Relaxed structures from a DFT study of interstitial As in Dy2O3 (Ia-3)

They can include metastable forms and reference structures, such as a clean host or a free molecule. Learned potentials proposed many of the starting structures, and made any amorphous part.

A periodic cell (AsDy32O48, charge +2, net moment 1 μB), relaxed in DD-RSH-CAM:
81
Lattice="0 0 -10.5989 0 10.5989 0 10.5989 0 0" pbc="T T T"
Dy 5.373 0.012 -10.57
Dy 5.28 5.278 -10.584
Dy 0.034 5.374 -10.592
Dy 2.679 3.039 -10.519
Dy 7.842 7.485 -10.506
As 0.814 0.814 -9.79
O 3.917 1.395 -9.579
O 6.817 3.944 -9.554
O 1.506 6.77 -9.52
O 9.017 9.145 -9.488
O 9.677 1.422 -9.303
O 1.025 3.918 -9.209
O 6.277 6.745 -9.171
O 4.251 9.141 -9.21
O 1.301 9.678 -9.184
O 6.769 1.084 -9.098
O 3.928 4.256 -9.076
O 9.232 6.343 -9.069
Dy 5.351 2.671 -8.279
Dy 10.575 7.951 -8.255
Dy 3.038 0.086 -7.925
Dy 7.616 5.291 -7.91
Dy 2.325 5.351 -7.934
Dy 8.305 10.588 -7.902
Dy 0.085 2.68 -7.566
Dy 5.3 7.968 -7.588
O 9.255 4.241 -6.799
O 3.95 6.365 -6.776
O 6.692 9.569 -6.783
O 1.395 1.026 -6.687
O 4.256 1.529 -6.676
O 6.365 3.829 -6.654
O 1.05 6.818 -6.66
O 9.573 9.119 -6.594
O 9.141 1.394 -6.353
O 3.805 9.255 -6.364
O 1.528 3.929 -6.349
O 6.822 6.702 -6.317
Dy 5.278 0.021 -5.324
Dy 2.671 2.325 -5.253
Dy 7.968 3.017 -5.304
Dy 0.02 5.28 -5.326
Dy 5.318 5.318 -5.286
Dy 2.695 7.617 -5.313
Dy 7.948 8.291 -5.27
Dy 0.012 0.035 -5.231
O 6.745 1.433 -4.327
O 9.134 6.669 -4.265
O 1.535 9.232 -4.262
O 3.828 3.95 -4.239
O 9.568 3.821 -3.912
O 1.433 6.277 -3.86
O 4.287 6.823 -3.903
O 6.339 9.135 -3.936
O 3.944 1.051 -3.787
O 1.084 1.507 -3.835
O 6.702 4.287 -3.782
O 9.282 9.577 -3.571
Dy 0.098 7.843 -3.12
Dy 5.291 2.695 -2.988
Dy 7.484 0.098 -2.762
Dy 8.291 5.334 -2.656
Dy 2.349 10.576 -2.653
Dy 3.017 5.3 -2.637
Dy 10.587 2.703 -2.299
Dy 5.334 7.948 -2.313
O 9.144 1.116 -1.588
O 1.394 4.252 -1.463
O 6.669 6.34 -1.47
O 1.116 9.017 -1.46
O 4.01 9.573 -1.486
O 6.343 1.536 -1.372
O 4.241 3.805 -1.349
O 9.576 7.034 -1.322
O 9.118 4.011 -1.031
O 3.821 6.693 -1.036
O 7.033 9.283 -1.028
O 1.421 1.301 -0.927
Dy 9.783 9.783 -0.822
Dy 7.951 2.349 -0.029
Dy 2.702 8.306 -0.018

A periodic cell (AsDy32O48, charge +1), relaxed in DD-RSH-CAM:
81
Lattice="0 0 -10.5989 0 10.5989 0 10.5989 0 0" pbc="T T T"
Dy 5.371 0.017 -10.573
Dy 5.27 5.272 -10.574
Dy 0.031 5.372 -10.586
Dy 2.69 8.316 -10.588
Dy 2.649 3.008 -10.516
Dy 7.835 7.48 -10.497
As 0.718 0.715 -9.889
O 3.925 1.399 -9.574
O 6.814 3.945 -9.548
O 1.51 6.743 -9.531
O 9.008 9.148 -9.492
O 9.562 1.552 -9.212
O 1.031 3.925 -9.206
O 6.277 6.74 -9.164
O 4.288 9.139 -9.216
O 6.74 1.073 -9.096
O 3.936 4.256 -9.064
O 9.223 6.342 -9.072
O 1.389 9.57 -9.059
Dy 5.342 2.666 -8.275
Dy 10.593 7.964 -8.254
Dy 3.009 0.09 -7.955
Dy 8.316 0.019 -7.915
Dy 2.327 5.343 -7.938
Dy 7.621 5.286 -7.906
Dy 0.088 2.65 -7.596
Dy 5.309 7.979 -7.584
O 9.258 4.238 -6.797
O 3.957 6.37 -6.779
O 6.697 9.578 -6.779
O 1.399 1.03 -6.68
O 4.255 1.541 -6.668
O 1.056 6.816 -6.659
O 6.371 3.826 -6.647
O 9.571 9.122 -6.6
O 3.807 9.259 -6.367
O 9.14 1.387 -6.314
O 1.541 3.937 -6.349
O 6.828 6.702 -6.314
Dy 5.271 0.03 -5.335
Dy 2.665 2.329 -5.262
Dy 7.98 3.019 -5.296
Dy 0.03 5.269 -5.334
Dy 5.319 5.319 -5.287
Dy 2.7 7.621 -5.319
Dy 7.953 8.301 -5.274
Dy 0.017 0.032 -5.232
O 6.739 1.44 -4.326
O 9.14 6.667 -4.27
O 1.531 9.223 -4.265
O 3.827 3.957 -4.234
O 1.074 1.51 -3.862
O 9.579 3.826 -3.906
O 1.439 6.28 -3.865
O 4.291 6.827 -3.902
O 6.334 9.139 -3.938
O 3.944 1.056 -3.79
O 6.702 4.291 -3.777
O 9.271 9.564 -3.589
Dy 0.105 7.838 -3.122
Dy 5.286 2.698 -2.983
Dy 7.48 0.107 -2.769
Dy 8.3 5.331 -2.651
Dy 3.018 5.308 -2.626
Dy 2.351 10.592 -2.641
Dy 0.017 2.688 -2.288
Dy 5.331 7.955 -2.304
O 9.146 1.114 -1.597
O 1.387 4.289 -1.465
O 6.666 6.334 -1.465
O 1.115 9.008 -1.457
O 4.004 9.57 -1.484
O 6.34 1.531 -1.381
O 4.237 3.808 -1.345
O 9.563 7.017 -1.331
O 1.551 1.388 -1.037
O 9.122 4.006 -1.034
O 3.825 6.697 -1.027
O 7.017 9.273 -1.041
Dy 9.754 9.753 -0.854
Dy 7.964 2.353 -0.011

A periodic cell (AsDy32O48, net moment 1 μB), relaxed in DD-RSH-CAM:
81
Lattice="0 0 -10.5989 0 10.5989 0 10.5989 0 0" pbc="T T T"
Dy 2.633 2.975 -10.589
O 3.861 1.389 -9.591
O 6.761 3.954 -9.554
O 1.481 6.638 -9.563
O 9.09 9.238 -9.557
O 9.338 1.673 -9.287
O 4.279 9.073 -9.252
O 1.362 9.363 -9.264
O 1.038 3.816 -9.235
O 6.342 6.796 -9.229
O 6.616 1.026 -9.108
O 3.916 4.255 -9.102
O 9.205 6.315 -9.111
Dy 5.318 2.68 -8.304
Dy 10.532 7.874 -8.239
Dy 2.302 5.299 -7.95
Dy 3.334 0.004 -7.945
Dy 8.261 0 -7.95
Dy 7.587 5.3 -7.95
As 0.761 10.591 -7.947
Dy 10.534 2.718 -7.662
Dy 5.316 7.921 -7.596
O 9.206 4.282 -6.792
O 3.915 6.345 -6.799
O 6.616 9.575 -6.791
O 6.343 3.805 -6.671
O 1.037 6.781 -6.666
O 1.377 1.236 -6.647
O 4.286 1.529 -6.643
O 9.338 8.928 -6.616
O 9.094 1.361 -6.343
O 1.481 3.96 -6.336
O 6.761 6.646 -6.346
O 3.864 9.212 -6.305
Dy 7.945 2.989 -5.299
Dy 5.275 5.292 -5.301
Dy 10.591 5.304 -5.287
Dy 2.632 7.626 -5.312
Dy 10.537 10.525 -5.267
Dy 5.317 0.008 -5.248
Dy 2.643 2.354 -5.238
Dy 7.872 8.233 -5.249
O 6.801 1.384 -4.241
O 3.798 3.949 -4.232
O 9.084 6.656 -4.23
O 1.475 9.221 -4.248
O 1.016 1.472 -3.913
O 9.541 3.803 -3.937
O 4.243 6.8 -3.938
O 6.305 9.129 -3.891
O 3.913 1.071 -3.785
O 6.658 4.257 -3.809
O 1.366 6.352 -3.799
O 9.204 9.527 -3.777
Dy 5.291 2.664 -2.984
Dy 10.584 7.937 -2.976
Dy 2.974 5.3 -2.65
Dy 8.269 5.3 -2.651
Dy 2.285 0 -2.65
Dy 7.603 0 -2.65
Dy 10.582 2.662 -2.325
Dy 5.288 7.936 -2.316
O 9.202 1.072 -1.525
O 1.365 4.247 -1.504
O 6.658 6.343 -1.494
O 3.912 9.529 -1.514
O 6.302 1.469 -1.409
O 4.243 3.8 -1.364
O 9.54 6.796 -1.365
O 1.016 9.129 -1.391
O 1.474 1.379 -1.053
O 9.084 3.943 -1.072
O 3.797 6.651 -1.069
O 6.799 9.216 -1.059
Dy 7.87 2.368 -0.053
Dy 2.641 8.246 -0.063
Dy 10.535 0.075 -0.031
Dy 5.274 5.308 -0.001
Dy 10.592 5.294 -0.015
Dy 7.944 7.61 -0.003
Dy 5.315 10.591 -0.05

A periodic cell (AsDy32O48, charge -1), relaxed in DD-RSH-CAM:
81
Lattice="0 0 -10.5989 0 10.5989 0 10.5989 0 0" pbc="T T T"
Dy 2.777 2.991 -10.552
Dy 5.363 5.3 -10.569
Dy 8.032 7.636 -10.584
Dy 0.014 0.127 -10.546
O 4.001 1.385 -9.589
O 9.205 9.254 -9.566
O 6.873 3.945 -9.543
O 1.55 6.744 -9.517
O 6.791 0.947 -9.311
O 9.436 1.758 -9.305
O 1.156 3.9 -9.277
O 4.39 9.046 -9.28
O 6.429 6.806 -9.24
O 4.013 4.28 -9.081
O 9.316 6.366 -9.082
O 1.582 9.605 -9.026
Dy 5.566 2.548 -8.188
Dy 0.001 7.986 -8.194
Dy 3.399 10.564 -7.995
Dy 2.404 5.325 -7.949
Dy 7.635 5.357 -7.944
Dy 8.301 0.138 -7.838
As 0.796 0.199 -7.765
Dy 10.532 2.897 -7.774
Dy 5.397 7.914 -7.591
O 9.239 4.348 -6.79
O 3.968 6.371 -6.765
O 6.767 9.401 -6.825
O 6.896 1.46 -6.732
O 4.12 1.564 -6.683
O 6.341 4.007 -6.701
O 1.124 6.802 -6.645
O 9.466 8.959 -6.507
O 1.521 3.875 -6.402
O 9.617 1.446 -6.309
O 6.825 6.659 -6.306
O 3.99 9.246 -6.325
Dy 5.586 0.177 -5.429
Dy 7.938 2.908 -5.423
Dy 0.061 5.296 -5.269
Dy 5.341 5.314 -5.288
Dy 2.736 7.671 -5.299
Dy 2.72 2.372 -5.24
Dy 7.933 8.209 -5.224
Dy 10.568 10.456 -5.11
O 3.823 3.94 -4.239
O 9.19 6.642 -4.207
O 1.572 9.212 -4.168
O 6.961 1.415 -4.075
O 1.129 1.458 -3.96
O 9.642 3.793 -3.938
O 4.3 6.82 -3.912
O 6.387 9.181 -3.919
O 4.025 1.09 -3.828
O 6.729 4.247 -3.841
O 1.452 6.346 -3.791
O 9.274 9.465 -3.684
Dy 5.378 2.655 -2.987
Dy 0.09 7.911 -2.914
Dy 8.341 5.269 -2.673
Dy 2.413 0.023 -2.637
Dy 3.061 5.319 -2.626
Dy 7.679 10.588 -2.605
Dy 0.081 2.68 -2.326
Dy 5.371 7.958 -2.33
O 9.32 1.073 -1.509
O 1.461 4.27 -1.494
O 6.734 6.34 -1.509
O 3.98 9.521 -1.525
O 6.359 1.48 -1.413
O 4.339 3.82 -1.365
O 9.605 6.798 -1.357
O 1.093 9.152 -1.299
O 9.203 3.963 -1.077
O 6.868 9.19 -1.065
O 1.59 1.399 -1.042
O 3.859 6.682 -1.028
Dy 7.94 2.376 -0.093
Dy 5.407 10.588 -0.07
Dy 0.088 5.353 -0.021
Dy 2.728 8.288 -0.013

A periodic cell (AsDy32O48, charge -2, net moment 1 μB), relaxed in DD-RSH-CAM:
81
Lattice="0 0 -10.5989 0 10.5989 0 10.5989 0 0" pbc="T T T"
Dy 0.078 5.347 -10.589
Dy 5.373 5.284 -10.582
Dy 8.056 7.655 -10.567
Dy 0.106 0.121 -10.451
Dy 2.758 2.99 -10.529
O 4.022 1.375 -9.637
O 6.887 3.93 -9.548
O 1.577 6.688 -9.543
O 9.223 9.283 -9.534
O 6.797 0.924 -9.314
O 9.452 1.732 -9.258
O 4.443 8.983 -9.346
O 1.118 3.881 -9.241
O 6.447 6.789 -9.247
O 1.63 9.462 -9.179
O 4.005 4.282 -9.083
O 9.332 6.401 -9.063
Dy 5.553 2.534 -8.204
Dy 0.078 8.062 -8.203
Dy 3.424 10.501 -8.074
Dy 2.389 5.32 -7.942
Dy 7.643 5.355 -7.947
Dy 8.312 0.167 -7.801
Dy 10.502 2.88 -7.701
As 0.97 0.405 -7.57
Dy 5.406 7.896 -7.602
O 3.96 6.371 -6.772
O 6.775 9.395 -6.84
O 4.126 1.522 -6.729
O 6.839 1.468 -6.739
O 6.306 4.022 -6.72
O 9.213 4.374 -6.748
O 1.122 6.813 -6.642
O 9.49 9.015 -6.528
O 1.505 3.907 -6.372
O 4.009 9.22 -6.352
O 6.828 6.656 -6.305
O 9.416 1.511 -6.169
Dy 5.565 0.169 -5.448
Dy 7.878 2.931 -5.406
Dy 2.691 2.315 -5.31
Dy 0.051 5.305 -5.254
Dy 5.317 5.317 -5.293
Dy 2.722 7.696 -5.31
Dy 7.952 8.223 -5.248
Dy 10.532 10.538 -5.113
O 3.803 3.917 -4.269
O 9.175 6.652 -4.202
O 1.551 9.23 -4.18
O 6.919 1.417 -4.071
O 4.007 1.075 -3.859
O 1.123 1.483 -3.933
O 9.631 3.812 -3.907
O 4.285 6.824 -3.926
O 6.401 9.171 -3.935
O 6.689 4.269 -3.807
O 1.446 6.361 -3.782
O 9.26 9.466 -3.695
Dy 5.344 2.642 -2.991
Dy 0.081 7.934 -2.922
Dy 8.341 5.273 -2.658
Dy 2.4 0.023 -2.644
Dy 3.051 5.294 -2.646
Dy 7.693 10.598 -2.614
Dy 0.076 2.676 -2.305
Dy 5.391 7.942 -2.349
O 3.997 9.509 -1.567
O 9.34 1.056 -1.48
O 1.455 4.274 -1.475
O 6.751 6.346 -1.49
O 6.372 1.487 -1.417
O 4.32 3.8 -1.362
O 9.613 6.802 -1.347
O 1.098 9.157 -1.338
O 9.191 3.958 -1.058
O 3.895 6.638 -1.075
O 6.891 9.189 -1.086
O 1.602 1.406 -1.04
Dy 7.965 2.341 -0.076
Dy 2.735 8.25 -0.065
Dy 5.421 10.576 -0.098

A periodic cell (AsDy32O48, charge -3), relaxed in DD-RSH-CAM:
81
Lattice="0 0 -10.5989 0 10.5989 0 10.5989 0 0" pbc="T T T"
Dy 0.072 5.34 -10.569
Dy 5.382 5.269 -10.589
Dy 8.077 7.668 -10.555
Dy 2.745 2.986 -10.505
Dy 0.18 0.123 -10.373
O 4.031 1.361 -9.667
O 1.601 6.64 -9.565
O 6.897 3.917 -9.549
O 9.242 9.3 -9.515
O 4.463 8.923 -9.401
O 6.798 0.904 -9.32
O 6.463 6.775 -9.254
O 1.65 9.356 -9.283
O 9.461 1.712 -9.228
O 1.095 3.873 -9.218
O 4.006 4.278 -9.079
O 9.343 6.416 -9.048
Dy 5.539 2.517 -8.215
Dy 0.13 8.106 -8.208
Dy 3.414 10.452 -8.13
Dy 2.381 5.318 -7.935
Dy 7.648 5.352 -7.946
Dy 8.313 0.18 -7.782
Dy 10.479 2.873 -7.65
Dy 5.409 7.888 -7.618
As 1.115 0.607 -7.398
O 6.777 9.39 -6.854
O 4.143 1.493 -6.758
O 3.959 6.374 -6.778
O 6.812 1.477 -6.748
O 6.277 4.031 -6.733
O 9.183 4.395 -6.701
O 1.125 6.828 -6.639
O 9.508 9.054 -6.547
O 4.02 9.201 -6.376
O 1.502 3.959 -6.342
O 6.829 6.658 -6.307
O 9.297 1.52 -6.102
Dy 5.547 0.167 -5.469
Dy 2.658 2.278 -5.369
Dy 7.832 2.949 -5.396
Dy 5.299 5.321 -5.295
Dy 2.715 7.717 -5.314
Dy 7.967 8.24 -5.266
Dy 0.046 5.317 -5.244
Dy 10.519 0.006 -5.127
O 3.801 3.915 -4.278
O 9.159 6.662 -4.196
O 1.544 9.239 -4.182
O 6.886 1.418 -4.068
O 3.992 1.065 -3.883
O 1.122 1.503 -3.899
O 9.627 3.822 -3.886
O 4.277 6.829 -3.934
O 6.408 9.164 -3.948
O 6.666 4.282 -3.785
O 1.441 6.373 -3.772
O 9.246 9.468 -3.704
Dy 5.314 2.632 -2.997
Dy 0.073 7.958 -2.929
Dy 2.39 0.027 -2.65
Dy 3.041 5.274 -2.66
Dy 7.7 0.006 -2.622
Dy 8.344 5.275 -2.649
Dy 5.406 7.93 -2.362
Dy 0.072 2.669 -2.288
O 4.011 9.5 -1.601
O 9.345 1.048 -1.462
O 1.449 4.273 -1.462
O 6.767 6.349 -1.477
O 6.372 1.488 -1.417
O 4.308 3.781 -1.355
O 1.1 9.167 -1.371
O 9.619 6.804 -1.34
O 3.927 6.599 -1.112
O 6.908 9.186 -1.099
O 1.61 1.411 -1.028
O 9.18 3.954 -1.043
Dy 7.979 2.312 -0.065
Dy 2.736 8.214 -0.118
Dy 5.423 10.558 -0.111

A periodic cell (AsDy32O48, charge +4, atomic moments summing to 0.9 μB), relaxed in r2SCAN:
81
Lattice="0 0 -10.5989 0 10.5989 0 10.5989 0 0" pbc="T T T"
Dy 7.921 2.298 -10.597
O 3.801 1.383 -9.563
O 6.743 3.911 -9.592
O 9.115 9.223 -9.573
O 1.478 6.707 -9.513
O 1.029 3.813 -9.273
O 9.559 1.497 -9.233
O 6.319 6.784 -9.219
O 4.261 9.108 -9.217
O 6.677 1.038 -9.103
O 3.905 4.259 -9.1
O 9.225 6.317 -9.062
O 1.389 9.598 -9.15
Dy 0.009 8.082 -8.438
Dy 5.283 2.627 -8.308
Dy 7.455 5.292 -8.078
Dy 3.002 0.004 -7.971
Dy 8.28 0.04 -7.978
Dy 2.314 5.255 -8.011
Dy 0.069 2.587 -7.656
Dy 5.259 7.984 -7.613
O 1.356 1.021 -6.823
O 3.82 6.391 -6.779
O 6.674 9.579 -6.779
O 4.274 1.481 -6.695
O 6.381 3.823 -6.701
O 9.582 9.068 -6.667
O 9.348 4.635 -6.569
O 0.666 6.575 -6.544
O 9.115 1.479 -6.384
O 1.567 3.844 -6.4
As 9.496 6.403 -6.396
O 6.831 6.673 -6.311
O 3.803 9.239 -6.333
Dy 5.275 0.033 -5.293
Dy 10.591 0.051 -5.273
Dy 2.716 2.234 -5.327
Dy 5.249 5.28 -5.302
Dy 7.816 8.444 -5.286
Dy 7.882 2.986 -5.25
Dy 2.712 7.661 -5.225
Dy 0.511 4.79 -4.784
O 9.323 6.55 -4.628
O 6.791 1.395 -4.254
O 3.713 3.96 -4.277
O 1.487 9.28 -4.265
O 1.019 1.587 -3.953
O 4.278 6.829 -3.937
O 6.3 9.156 -3.906
O 3.927 1.06 -3.803
O 9.494 3.732 -3.84
O 6.62 4.272 -3.808
O 9.191 9.52 -3.817
O 1.454 6.406 -3.727
Dy 5.277 2.646 -2.965
Dy 0.044 8.018 -2.98
Dy 2.33 0.024 -2.64
Dy 7.584 0.018 -2.621
Dy 8.238 5.231 -2.581
Dy 3.065 5.331 -2.579
Dy 5.295 7.977 -2.293
Dy 10.566 2.586 -2.227
O 1.34 4.282 -1.58
O 9.199 1.025 -1.474
O 6.66 6.338 -1.493
O 9.508 6.785 -1.474
O 3.916 9.569 -1.494
O 6.329 1.5 -1.378
O 4.24 3.809 -1.367
O 1.041 9.106 -1.389
O 1.49 1.372 -1.053
O 9.07 3.943 -1.014
O 3.819 6.699 -1.02
O 6.789 9.222 -1.034
Dy 0.001 0.023 -0.026
Dy 5.29 0.01 -0.004
Dy 2.654 2.97 -0.018
Dy 0.021 5.308 -0.045
Dy 5.268 5.298 -0.019
Dy 7.915 7.617 -0.035
Dy 2.673 8.314 -0.011

A periodic cell (AsDy32O48, atomic moments summing to 0.8 μB), relaxed in r2SCAN:
81
Lattice="0 0 -10.5989 0 10.5989 0 10.5989 0 0" pbc="T T T"
As 2.648 0.738 -10.59
Dy 5.353 5.315 -10.593
Dy 10.553 10.538 -10.534
O 1.492 6.61 -9.577
O 6.815 3.912 -9.53
O 9.076 9.202 -9.533
O 3.998 1.351 -9.332
O 9.557 1.475 -9.223
O 1.003 3.867 -9.211
O 6.355 6.8 -9.214
O 4.259 9.078 -9.24
O 6.707 1.016 -9.122
O 3.952 4.284 -9.078
O 9.194 6.307 -9.127
O 1.326 9.344 -8.929
Dy 5.366 2.642 -8.246
Dy 10.558 7.88 -8.235
Dy 2.298 5.315 -7.918
Dy 7.615 5.291 -7.939
Dy 2.949 10.529 -7.862
Dy 8.284 10.582 -7.938
Dy 0.015 2.635 -7.624
Dy 5.305 7.943 -7.605
O 1.371 1.036 -6.788
O 9.237 4.247 -6.801
O 3.931 6.341 -6.794
O 6.667 9.545 -6.795
O 9.533 9.083 -6.657
O 4.273 1.483 -6.622
O 6.37 3.8 -6.65
O 1.046 6.761 -6.65
O 9.101 1.367 -6.351
O 1.497 3.916 -6.343
O 6.794 6.659 -6.341
O 3.815 9.201 -6.31
Dy 2.65 2.301 -5.299
Dy 7.952 2.977 -5.3
Dy 0.001 5.278 -5.294
Dy 5.3 5.276 -5.308
Dy 2.651 7.584 -5.299
Dy 7.952 8.272 -5.301
Dy 5.311 10.589 -5.287
Dy 10.59 10.591 -5.309
O 3.804 3.915 -4.258
O 9.107 6.66 -4.258
O 1.489 9.204 -4.285
O 6.8 1.367 -4.249
O 1.027 1.485 -3.974
O 9.531 3.804 -3.951
O 4.257 6.759 -3.952
O 6.371 9.081 -3.943
O 3.932 1.038 -3.809
O 6.663 4.247 -3.8
O 1.371 6.342 -3.807
O 9.234 9.546 -3.804
Dy 5.288 2.636 -2.976
Dy 10.596 7.945 -2.993
Dy 3.002 5.316 -2.684
Dy 8.284 5.29 -2.661
Dy 2.354 10.534 -2.729
Dy 7.617 10.583 -2.66
Dy 10.531 2.644 -2.354
Dy 5.342 7.88 -2.366
O 3.979 9.346 -1.672
O 9.196 1.015 -1.476
O 1.344 4.292 -1.527
O 6.706 6.306 -1.472
O 6.341 1.473 -1.376
O 4.293 3.865 -1.391
O 9.541 6.803 -1.385
O 1.042 9.086 -1.359
O 1.315 1.372 -1.265
O 9.082 3.913 -1.07
O 6.825 9.2 -1.069
O 3.808 6.609 -1.025
Dy 5.344 10.535 -0.065
Dy 7.948 2.28 0
Dy 2.644 3.342 -0.005
Dy 10.543 5.318 -0.007
Dy 7.948 7.597 0.001
Dy 2.651 8.248 -0.001
